Computed properties of HfCoIn5 (P4/mmm)

HfCoIn5 was modelled from HfIrGa5 (P4/mmm) by replacing Ga by In, then replacing Ir by Co.

r2SCAN: meta-GGA DFT, gave the structure
HSE06: hybrid DFT, relaxed for itself
PBEsol: plane-wave DFT, relaxed for itself
PET-OMat-S: machine-learned potential, relaxed for itself

Computing times, on virtual CPUs of a shared AMD EPYC server
Method | k-points | One run
r2SCAN | 8×8×5 | 55 s on 1 CPU
PBEsol | 8×8×5 | 41 s on 1 CPU
r2SCAN+rVV10 | 8×8×5 | 35 s on 1 CPU
HSE06 | 7×7×4 | 54 s on 4 CPUs
PET-OMat-S | n/a | under 1 s on 1 CPU
PBEsol+DMFT (w2dynamics) | 8×8×6 | not given
One run is the wall time to compute the 7-atom cell from scratch, at fixed geometry with those k-points, plus any analysis of its bands, orbitals and charges, which differs between methods. DMFT's k-points and times are for primitive cells, which can have fewer atoms, and one run covers its bands and all the iterations of its loop.

The properties listed below are for a state with no moment on Co. HSE06 tends to make a metal's bands too wide and its moments too large, so a GGA is often nearer to measurement. The density of states is a broadened average over interpolated bands, and can be 20% or more from the value at the Fermi level itself.

Property | Method and value
Formation energy (eV/atom) | r2SCAN gives −0.072, HSE06 gives −0.004, PBEsol gives −0.085, PET-OMat-S gives −0.042
Volume per atom (Å³) | r2SCAN gives 20.69, HSE06 gives 20.66, PBEsol gives 20.30, PET-OMat-S gives 21.32
Bulk modulus (GPa) | r2SCAN gives 92, HSE06 gives 91, PBEsol gives 93, PET-OMat-S gives 77
Density of states at E_F (states/eV per atom) | r2SCAN gives 0.43, HSE06 gives 0.38, PBEsol gives 0.47
Shear modulus (GPa) | r2SCAN gives 37, HSE06 gives 35, PBEsol gives 38, PET-OMat-S gives 29
Debye temperature from elasticity (K) | r2SCAN gives 243, HSE06 gives 235, PBEsol gives 246, PET-OMat-S gives 216

It has no band gap in r2SCAN, and the states at the Fermi level are mainly In p, Co d and Hf d. It has none in HSE06 either. Dynamical mean-field theory (PBEsol+DMFT in w2dynamics; U = 7.3 eV and J = 0.88 eV on Co d) describes the paramagnet at 600 K. Such results depend on U and J. The paramagnet is a Fermi liquid. It has a mass enhancement of 1.2 and no large unscreened d moment.

At 0 K, PBEsol finds no imaginary vibration at the zone centre.

data_HfCoIn5
_symmetry_space_group_name_H-M 'P4/mmm'
_symmetry_Int_Tables_number 123
_cell_length_a 4.466
_cell_length_b 4.466
_cell_length_c 7.262
_cell_angle_alpha 90
_cell_angle_beta 90
_cell_angle_gamma 90
loop_
_atom_site_label
_atom_site_fract_x
_atom_site_fract_y
_atom_site_fract_z
In1 0.5 0.5 0
In2 0 0.5 0.3009
Hf1 0 0 0
Co1 0 0 0.5